Relaxed structures: Co3PdNi6

In Co3PdNi6, one Pd atom in 4 was replaced by Fe or Ag. All runs used one cell of 40 atoms, in which the atoms and the lattice relaxed.

Fe substituting for Pd in Co3PdNi6 (P21/m), 1 in 4, spin-polarized, relaxed in PBEsol:
40
Lattice="0 -6.975 0 7.8311 0 -0.009 -0.0558 3.4875 7.8902" pbc="T T T"
Ni 0.728 -6.097 0.412
Fe 4.767 -4.359 0.434
Ni 0.728 -2.622 0.412
Pd 4.762 -0.872 0.433
Ni 6.298 -6.059 1.222
Ni 6.298 -2.66 1.222
Ni 2.285 -0.872 1.234
Ni 2.288 -4.359 1.269
Co -0.004 -4.359 1.989
Co -0.001 -0.872 1.984
Ni 3.897 -2.649 2.052
Ni 3.897 0.905 2.052
Co 1.527 -2.603 2.744
Co 1.527 0.859 2.744
Ni 5.482 -4.359 2.801
Ni 5.488 -0.872 2.838
Co 3.102 -0.872 3.536
Co 3.112 -4.359 3.558
Ni 7.029 -2.622 3.567
Ni 7.029 0.878 3.567
Ni 0.745 -4.359 4.307
Co 4.672 -2.624 4.335
Ni 0.735 -0.872 4.307
Co 4.672 0.88 4.335
Ni 2.291 -2.609 5.046
Ni 2.291 0.865 5.046
Co 6.243 -4.359 5.133
Co 6.251 -0.872 5.131
Ni 3.89 -4.359 5.834
Ni 3.915 -0.872 5.812
Co 7.777 -2.622 5.897
Co 7.777 0.879 5.897
Ni 1.427 -0.872 6.633
Ni 1.457 2.616 6.647
Ni 5.495 -2.586 6.652
Ni 5.495 0.842 6.652
Pd 3.046 -2.561 7.469
Ni 6.997 -0.872 7.487
Pd 3.046 0.817 7.469
Ni 7.045 2.616 7.465

Fe substituting for Pd in Co3PdNi6 (P21/m), 1 in 4, spin-polarized, relaxed in r2SCAN:
40
Lattice="0 -6.9843 0 7.8776 0 -0.0403 -0.0876 3.4921 7.9807" pbc="T T T"
Ni 0.731 -6.1 0.407
Fe 4.791 -4.365 0.42
Ni 0.731 -2.63 0.407
Pd 4.797 -0.873 0.425
Ni 6.347 -6.067 1.22
Ni 6.347 -2.663 1.22
Ni 2.298 -0.873 1.231
Ni 2.301 -4.365 1.26
Co -0.001 -4.365 2.016
Co 0.008 -0.873 2.013
Ni 3.917 -2.647 2.053
Ni 3.917 0.901 2.053
Ni 5.513 -4.365 2.808
Co 1.529 -2.61 2.769
Ni 5.517 -0.873 2.844
Co 1.529 0.863 2.769
Co 3.125 -4.365 3.583
Ni 7.061 -2.628 3.577
Co 3.111 -0.873 3.572
Ni 7.061 0.882 3.577
Ni 0.731 -4.365 4.36
Co 4.678 -2.623 4.364
Ni 0.721 -0.873 4.357
Co 4.678 0.877 4.364
Ni 2.275 -2.614 5.098
Ni 2.275 0.868 5.098
Co 6.255 -4.365 5.162
Co 6.259 -0.873 5.166
Ni 3.889 -4.365 5.893
Co 7.789 -2.626 5.929
Ni 3.905 -0.873 5.87
Co 7.789 0.88 5.929
Ni 5.497 -2.593 6.718
Ni 1.396 -0.873 6.691
Ni 5.497 0.847 6.718
Ni 1.413 2.619 6.711
Pd 3.028 -2.569 7.537
Pd 3.028 0.823 7.537
Ni 7.052 2.619 7.53
Ni 7.014 -0.873 7.553

Ag substituting for Pd in Co3PdNi6 (P21/m), 1 in 4, spin-polarized, relaxed in PBEsol:
40
Lattice="0 -6.9978 0 7.874 0 0.0061 -0.0408 3.4989 7.916" pbc="T T T"
Ni 0.731 -6.124 0.419
Ag 4.79 -4.374 0.446
Ni 0.731 -2.624 0.419
Pd 4.791 -0.875 0.447
Ni 6.383 -6.141 1.277
Ni 2.264 -4.374 1.261
Ni 6.383 -2.607 1.277
Ni 2.287 -0.875 1.262
Co 7.859 -4.374 1.997
Co 0.003 -0.875 1.998
Ni 3.895 -2.607 2.098
Ni 3.895 0.858 2.098
Co 1.536 -2.624 2.758
Co 1.536 0.875 2.758
Ni 5.535 -4.374 2.889
Ni 5.526 -0.875 2.873
Co 3.132 -4.374 3.553
Ni 7.081 -2.622 3.609
Co 3.118 -0.875 3.561
Ni 7.081 0.873 3.609
Ni 0.751 -4.374 4.313
Ni 0.751 -0.875 4.326
Co 4.705 -2.624 4.36
Co 4.705 0.874 4.36
Ni 2.307 -2.628 5.047
Ni 2.307 0.878 5.047
Co 6.298 -4.374 5.164
Co 6.284 -0.875 5.169
Ni 3.931 -4.374 5.829
Ni 3.915 -0.875 5.819
Co 7.842 -2.625 5.931
Co 7.842 0.876 5.931
Ni 5.553 -2.64 6.648
Ni 5.553 0.89 6.648
Ni 1.457 2.624 6.65
Ni 1.474 -0.875 6.652
Pd 3.038 -2.634 7.47
Ni 7.127 -0.875 7.494
Pd 3.038 0.884 7.47
Ni 7.102 2.624 7.506

Ag substituting for Pd in Co3PdNi6 (P21/m), 1 in 4, spin-polarized, relaxed in r2SCAN:
40
Lattice="0 -7.0002 0 7.9226 0 -0.0231 -0.0705 3.5001 8.0085" pbc="T T T"
Ni 0.733 -6.126 0.414
Ag 4.823 -4.375 0.437
Ni 0.733 -2.624 0.414
Pd 4.825 -0.875 0.438
Ni 6.435 -6.144 1.279
Ni 2.271 -4.375 1.254
Ni 6.435 -2.606 1.279
Ni 2.301 -0.875 1.257
Co -0.012 -4.375 2.021
Co 0.013 -0.875 2.028
Ni 3.916 -2.606 2.102
Ni 3.916 0.856 2.102
Co 1.538 -2.626 2.784
Co 1.538 0.875 2.784
Ni 5.568 -4.375 2.9
Ni 5.557 -0.875 2.882
Co 3.144 -4.375 3.583
Ni 7.114 -2.622 3.623
Co 3.13 -0.875 3.593
Ni 7.114 0.872 3.623
Ni 0.738 -4.375 4.366
Co 4.712 -2.624 4.392
Ni 0.739 -0.875 4.375
Co 4.712 0.874 4.392
Ni 2.294 -2.63 5.1
Ni 2.294 0.88 5.1
Co 6.314 -4.375 5.201
Co 6.301 -0.875 5.208
Ni 3.929 -4.375 5.889
Ni 3.909 -0.875 5.879
Co 7.858 -2.626 5.966
Co 7.858 0.875 5.966
Ni 5.562 -2.643 6.714
Ni 1.44 -0.875 6.714
Ni 5.562 0.893 6.714
Ni 1.423 2.625 6.712
Pd 3.02 -2.635 7.54
Pd 3.02 0.885 7.54
Ni 7.146 -0.875 7.566
Ni 7.116 2.625 7.576
